Hexagonal Zr3Rh2NiGa3 from first principles

The starting structure is a calculated one from the Open Quantum Materials Database.

The geometry is from r2SCAN (VASP, 450 eV cutoff) under symmetry constraints. Values from PBEsol (VASP) and the machine-learned potential PET-OMat-S follow a separate relaxation.

Computing times, on virtual CPUs of a shared Intel Xeon server
Method | k-points | One run
r2SCAN (VASP) | 5×5×9 | not given
r2SCAN (GPAW) | 5×5×9 | 5.3 min on 2 CPUs
PBEsol (VASP) | 5×5×9 | not given
PET-OMat-S | n/a | under 1 s on 1 CPU
PBEsol+DMFT (w2dynamics) | 10×6×6 | not given
One run is the wall time to compute the 9-atom cell from scratch, at fixed geometry with those k-points, plus any analysis of its bands, orbitals and charges, which differs between methods. DMFT's k-points and times are for primitive cells, which can have fewer atoms, and one run covers its bands and all the iterations of its loop.

The properties listed below are for a state with no moment on Ni. The density of states is a broadened average over interpolated bands, and can be 20% or more from the value at the Fermi level itself.

data_Zr3Rh2NiGa3
_symmetry_space_group_name_H-M 'P-62m'
_symmetry_Int_Tables_number 189
_cell_length_a 7.152
_cell_length_b 7.152
_cell_length_c 3.343
_cell_angle_alpha 90
_cell_angle_beta 90
_cell_angle_gamma 120
loop_
_atom_site_label
_atom_site_fract_x
_atom_site_fract_y
_atom_site_fract_z
Ni1 0 0 0
Ga1 0 0.2564 0.5
Zr1 0 0.6042 0
Rh1 0.3333 0.6667 0.5

Property | Method and value
Formation energy (eV/atom) | r2SCAN gives −0.842, PBEsol gives −0.808, PET-OMat-S gives −0.768
Volume per atom (Å³) | r2SCAN gives 16.46, PBEsol gives 16.13, PET-OMat-S gives 16.76
Bulk modulus (GPa) | PBEsol gives 164, PET-OMat-S gives 140
Density of states at E_F (states/eV per atom) | r2SCAN gives 0.51, PBEsol gives 0.54
Shear modulus (GPa) | PBEsol gives 70, PET-OMat-S gives 56
Debye temperature from elasticity (K) | PBEsol gives 376, PET-OMat-S gives 340
Highest phonon at Γ (cm⁻¹) | PBEsol gives 242, PET-OMat-S gives 224

It has no band gap in r2SCAN. Dynamical mean-field theory (PBEsol+DMFT in w2dynamics; U = 8.5 eV and J = 0.93 eV on Ni d; U = 4.5 eV and J = 0.67 eV on Rh d) describes the paramagnet at 600 K. Such results depend on U and J. The paramagnet is a Fermi liquid. It has a mass enhancement of 1.1 and no large unscreened d moment.

At 0 K, PBEsol finds no imaginary vibration at the zone centre.